HgZn3Se2Te2 (Pm)

The starting structure is that of ZnTe (F-43m), with 1/2 of the Te replaced by Se and 1/4 of the Zn replaced by Hg in one ordered arrangement.

Method
The geometry is from r2SCAN (VASP, 450 eV cutoff) under symmetry constraints. Single-point runs followed with the hybrid HSE06 (VASP). Values from PBEsol (VASP) follow a separate relaxation.

Computing times, on virtual CPUs of a shared Intel Xeon server
Method | k-points | One run
r2SCAN (VASP) | 4×6×3 | not given
r2SCAN (GPAW) | 4×6×3 | 11 min on 8 CPUs
PBEsol (VASP) | 4×6×3 | not given
GLLB-SC (GPAW) | 4×6×3 | 84 s on 2 CPUs
HSE06 (VASP) | 2×3×2 | not given
One run is the wall time to compute the 8-atom cell from scratch, at fixed geometry with those k-points, plus any analysis of its bands, orbitals and charges, which differs between methods.

Spin-orbit coupling is left out of the properties listed below, though the crystal holds Hg and Te.

Properties
Property | r2SCAN | HSE06 | PBEsol
Band gap (eV) | 0.64 | 1.08 | 0.17
Formation energy (eV/atom) | −0.561 | n/a | −0.422
Volume per atom (Å³) | 27.01 | n/a | 26.48
Harmonic-mean electron mass (m_e) | 0.080 | n/a | n/a

In r2SCAN the gap is nearly direct; the valence edge is mainly Te p.

Stability
At 0 K, the machine-learned potential MACE-MPA-0 finds no imaginary vibration in a supercell of 32 atoms.

Structure
data_HgZn3Se2Te2
_symmetry_space_group_name_H-M 'Pm'
_symmetry_Int_Tables_number 6
_cell_length_a 5.976
_cell_length_b 4.231
_cell_length_c 8.545
_cell_angle_alpha 90
_cell_angle_beta 90.22
_cell_angle_gamma 90
loop_
_atom_site_label
_atom_site_fract_x
_atom_site_fract_y
_atom_site_fract_z
Zn1 0.5154 0 0.5219
Zn2 0.016 0.5 0.7382
Zn3 0.4817 0 0.9785
Se1 0.2427 0 0.7413
Se2 0.7389 0.5 0.5242
Te1 0.7411 0.5 0.9791
Te2 0.2856 0 0.2561
Hg1 0.9788 0.5 0.2608

Hg has 1 Se at 2.67 and 3 Te at 2.79 to 2.80 Å.